Relaxed structures: Cu2O

Films of Cu2O with (111) faces were cut to different thicknesses. Each has the bulk's composition, and bare surfaces. The in-plane lattice was held at the bulk's, and all atoms relaxed.

Cu2O (Pn-3m), relaxed in PBEsol (Quantum ESPRESSO):
{"group": "Pn-3m", "origin": 2, "cell": {"a": 4.224}, "sites": [["Cu", "4c", 0, 0, 0.5], ["O", "2a", 0.25, 0.25, 0.25]]}

The (111) surface of Cu2O (Pn-3m), 4.9 Å film, relaxed in PBEsol (Quantum ESPRESSO):
12
Lattice="5.9697 0 0 -2.9848 5.1699 0 0 0 16.6651" pbc="T T F"
O 0 3.447 6.364
Cu 0 1.79 7.075
Cu -1.434 4.275 7.075
Cu 1.434 4.275 7.075
Cu 2.985 1.723 7.274
O 0 0 7.503
O 2.985 1.723 9.162
Cu 0 0 9.391
Cu -1.434 2.618 9.59
Cu 1.434 2.618 9.59
Cu 0 5.103 9.59
O 0 3.447 10.301

The (111) surface of Cu2O (Pn-3m), 7.3 Å film, relaxed in PBEsol (Quantum ESPRESSO):
18
Lattice="5.9697 0 0 -2.9848 5.1699 0 0 0 19.1085" pbc="T T F"
O 0 3.447 6.459
Cu 2.985 1.723 7.086
Cu 0 1.786 7.188
Cu -1.438 4.277 7.188
Cu 1.438 4.277 7.188
O 0 0 7.692
O 2.985 1.723 8.951
Cu 0 0 9.554
Cu 2.985 0 9.554
Cu -1.492 2.585 9.554
Cu 1.492 2.585 9.554
O 0 3.447 10.157
O 0 0 11.417
Cu 1.547 0.893 11.921
Cu 4.423 0.893 11.921
Cu 2.985 3.384 11.921
Cu 0 3.447 12.023
O 2.985 1.723 12.649

The (111) surface of Cu2O (Pn-3m), 9.8 Å film, relaxed in PBEsol (Quantum ESPRESSO):
24
Lattice="5.9697 0 0 -2.9848 5.1699 0 0 0 21.5518" pbc="T T F"
O 0 3.447 6.425
Cu 2.985 1.723 7.133
Cu 0 1.792 7.15
Cu -1.433 4.274 7.15
Cu 1.433 4.274 7.15
O 0 0 7.604
O 2.985 1.723 9.003
Cu 0 0 9.451
Cu -1.489 2.587 9.618
Cu 1.489 2.587 9.618
Cu 0 5.166 9.618
O 0 3.447 10.26
O 0 0 11.292
Cu 1.489 0.86 11.934
Cu 4.48 0.86 11.934
Cu 2.985 3.45 11.934
Cu 0 3.447 12.101
O 2.985 1.723 12.549
O 0 3.447 13.948
Cu 0 1.655 14.402
Cu 2.985 1.723 14.419
Cu -1.552 4.342 14.402
Cu 1.552 4.342 14.402
O 0 0 15.126
